Crystal record: CaCoBO4 (Ccc2)

The starting structure is that of CaAlBO4 (Ccc2), with Al replaced by Co.

VASP relaxed the atoms and the lattice in PBE+U, with PBE PAW potentials (B, O, Ca_pv, Co), a 520 eV cutoff, Gaussian smearing of 0.05 eV, U = 3.32 eV on Co d and 3×3×4 k-points along the computed cell's own vectors. r2SCAN was run once at that geometry, with no U, from the same starting spins. The spins are collinear and spin–orbit coupling is left out, so no moment has an orbital part. An atom's moment is the part within a sphere round it, so the atoms' moments needn't add up to the cell's. In a test, such moments on V to Ni lay typically 0.2 to 0.4 μB from measured ordered moments. In a test, a search of spin orders like the one below ended with antiparallel spins for three in four known antiferromagnets, and with parallel ones for seven in eight ferromagnets.

Computing times, on virtual CPUs of a shared Intel Xeon server
Method | k-points | Work | Runs | Total CPU time
PBE+U (VASP) | 3×3×4 | 1 cell of 28 atoms, relaxed | 30 | 27 h
r2SCAN (VASP) | 3×3×4 | 1 cell of 28 atoms, fixed geometry | 1 | 1.7 h
A total includes any relaxation, mostly from another method's geometry, and further runs for band edges, spin states, other properties or references, whose cells and meshes can differ.

The PBE+U formation energy is against the pure elements, each relaxed by the same method but with no U on Co. It includes the fitted corrections of Wang et al. (2021) that the Materials Project uses: −0.687 eV for each O and −1.638 eV for each Co. In a test on known compounds, such values lay typically 0.05 eV per atom from measured enthalpies, and over 0.18 in one case of ten. It doesn't show whether the crystal is stable against other compounds.

The crystal is orthorhombic (Ccc2). Its 28-atom cell in POSCAR format:
CaCoBO4
1.0
4.2779 -7.7427 0
4.2779 7.7427 0
0 0 5.8229
B O Ca Co
4 16 4 4
Direct
0.85 0.6348 0.5249
0.3652 0.15 0.0249
0.6348 0.85 0.0249
0.15 0.3652 0.5249
0.5299 0.7859 0.2213
0.186 0.7179 0.0043
0.5642 0.8271 0.8051
0.4358 0.1729 0.8051
0.8271 0.5642 0.3051
0.1729 0.4358 0.3051
0.2821 0.814 0.5043
0.0641 0.1832 0.5585
0.7859 0.5299 0.7213
0.814 0.2821 0.0043
0.9359 0.8168 0.5585
0.7179 0.186 0.5043
0.1832 0.0641 0.0585
0.4701 0.2141 0.2213
0.2141 0.4701 0.7213
0.8168 0.9359 0.0585
0.0534 0.234 0.9886
0.234 0.0534 0.4886
0.9466 0.766 0.9886
0.766 0.9466 0.4886
0.7182 0.3133 0.2636
0.2818 0.6867 0.2636
0.3133 0.7182 0.7636
0.6867 0.2818 0.7636

Spin moments in μB, in the same order of atoms:
PBE+U: 0.00 0.00 0.00 0.00 −0.12 0.03 0.12 −0.11 0.12 −0.11 −0.04 0.00 −0.12 −0.04 0.00 0.03 0.00 0.12 0.12 0.00 0.00 0.00 0.00 0.00 2.94 −2.94 2.94 −2.94
r2SCAN: 0.00 0.00 0.00 0.00 −0.14 0.04 0.13 −0.13 0.13 −0.13 −0.04 0.00 −0.14 −0.04 0.00 0.04 0.00 0.14 0.14 0.00 0.00 0.00 0.00 0.00 2.86 −2.86 2.86 −2.86

Net spin moment of the 28-atom cell: PBE+U gives 0.00 μB, r2SCAN gives 0.01 μB
Formation energy: PBE+U gives −2.515 eV/atom
Volume: PBE+U gives 13.78 Å³ per atom

In PBE+U the state given has antiparallel spins that cancel, and a gap at the computed k-points. Its spins started with sizes of 0.6 μB on Co. The crystal was first relaxed from a start with parallel spins, and two other patterns of signs were then tried at that geometry. The lower lay 423 meV per atom of Co below the first state, so it was relaxed in its turn and is the one given. The first had parallel spins, with a net moment of 8.00 μB for this cell. An order that wasn't tried may lie lower. The relaxation kept the symmetry of the atoms and their starting spins. Any distortions of under 0.02 Å were then averaged out.